Relaxed structures: MgZn3O4

Hydrostatic pressure was applied to MgZn3O4. The atoms and the lattice relaxed at each pressure.

MgZn3O4 (Pm), at 2 GPa, relaxed in PBE (VASP):
{"group": "Pm", "cell": {"a": 5.239, "b": 3.281, "c": 5.656, "beta": 90.01}, "sites": [["Mg", "1b", 0.5012, 0.5, 0.8314], ["O", "1a", 0.1199, 0, 0.3331], ["O", "1a", 0.6163, 0, 0.6707], ["O", "1b", 0.1222, 0.5, 0.8324], ["O", "1b", 0.6178, 0.5, 0.1639], ["Zn", "1a", 0.5037, 0, 0.3349], ["Zn", "1a", 0.9978, 0, 0.6671], ["Zn", "1b", 0.9999, 0.5, 0.1666]]}

MgZn3O4 (Pm), at 4 GPa, relaxed in PBE (VASP):
{"group": "Pm", "cell": {"a": 5.211, "b": 3.267, "c": 5.63, "beta": 90.01}, "sites": [["Mg", "1b", 0.5013, 0.5, 0.8314], ["O", "1a", 0.1197, 0, 0.333], ["O", "1a", 0.6161, 0, 0.6709], ["O", "1b", 0.1223, 0.5, 0.8323], ["O", "1b", 0.6175, 0.5, 0.1638], ["Zn", "1a", 0.5038, 0, 0.3349], ["Zn", "1a", 0.9979, 0, 0.6671], ["Zn", "1b", 0, 0.5, 0.1665]]}

MgZn3O4 (Pm), at 6 GPa, relaxed in PBE (VASP):
{"group": "Pm", "cell": {"a": 5.185, "b": 3.254, "c": 5.604, "beta": 90.0}, "sites": [["Mg", "1b", 0.5014, 0.5, 0.8314], ["O", "1a", 0.1196, 0, 0.333], ["O", "1a", 0.6159, 0, 0.6711], ["O", "1b", 0.1224, 0.5, 0.8322], ["O", "1b", 0.6173, 0.5, 0.1638], ["Zn", "1a", 0.5039, 0, 0.3349], ["Zn", "1a", 0.9981, 0, 0.6672], ["Zn", "1b", 0.0001, 0.5, 0.1665]]}

MgZn3O4 (Pm), at 8 GPa, relaxed in PBE (VASP):
{"group": "Pm", "cell": {"a": 5.16, "b": 3.241, "c": 5.581, "beta": 90.0}, "sites": [["Mg", "1b", 0.5016, 0.5, 0.8313], ["O", "1a", 0.1194, 0, 0.333], ["O", "1a", 0.6157, 0, 0.6712], ["O", "1b", 0.1225, 0.5, 0.8322], ["O", "1b", 0.6171, 0.5, 0.1637], ["Zn", "1a", 0.504, 0, 0.3349], ["Zn", "1a", 0.9983, 0, 0.6674], ["Zn", "1b", 0.0002, 0.5, 0.1665]]}
